Relaxed structures: BaSrZrSnO6

A uniaxial stress strained BaSrZrSnO6 along [001]. Positive strain is tensile. The atoms and the rest of the lattice relaxed, so that the only stress is the imposed one.

BaSrZrSnO6 (F-43m), -1.5% uniaxial strain along [001], relaxed in PBEsol:
{"group": "I-4m2", "cell": {"a": 5.848, "c": 8.118}, "sites": [["Ba", "2b", 0, 0, 0.5], ["O", "4f", 0, 0.5, 0.0013], ["O", "8h", 0.2491, 0.2509, 0.25], ["Sn", "2c", 0, 0.5, 0.25], ["Sr", "2a", 0, 0, 0], ["Zr", "2d", 0, 0.5, 0.75]]}

BaSrZrSnO6 (F-43m), +1.5% uniaxial strain along [001], relaxed in PBEsol:
{"group": "I-4m2", "cell": {"a": 5.809, "c": 8.366}, "sites": [["Ba", "2b", 0, 0, 0.5], ["O", "4f", 0, 0.5, 0.0006], ["O", "8h", 0.2489, 0.2511, 0.25], ["Sn", "2c", 0, 0.5, 0.25], ["Sr", "2a", 0, 0, 0], ["Zr", "2d", 0, 0.5, 0.75]]}

BaSrZrSnO6 (F-43m), +3% uniaxial strain along [001], relaxed in PBEsol:
{"group": "I-4m2", "cell": {"a": 5.792, "c": 8.489}, "sites": [["Ba", "2b", 0, 0, 0.5], ["O", "4f", 0, 0.5, 0.0002], ["O", "8h", 0.2488, 0.2512, 0.25], ["Sn", "2c", 0, 0.5, 0.25], ["Sr", "2a", 0, 0, 0], ["Zr", "2d", 0, 0.5, 0.75]]}

BaSrZrSnO6 (F-43m), +3% uniaxial strain along [001], other dimensions held, relaxed in PBEsol:
{"group": "I-4m2", "cell": {"a": 5.828, "c": 8.489}, "sites": [["Ba", "2b", 0, 0, 0.5], ["O", "4f", 0, 0.5, 0.0002], ["O", "8h", 0.249, 0.251, 0.25], ["Sn", "2c", 0, 0.5, 0.25], ["Sr", "2a", 0, 0, 0], ["Zr", "2d", 0, 0.5, 0.75]]}
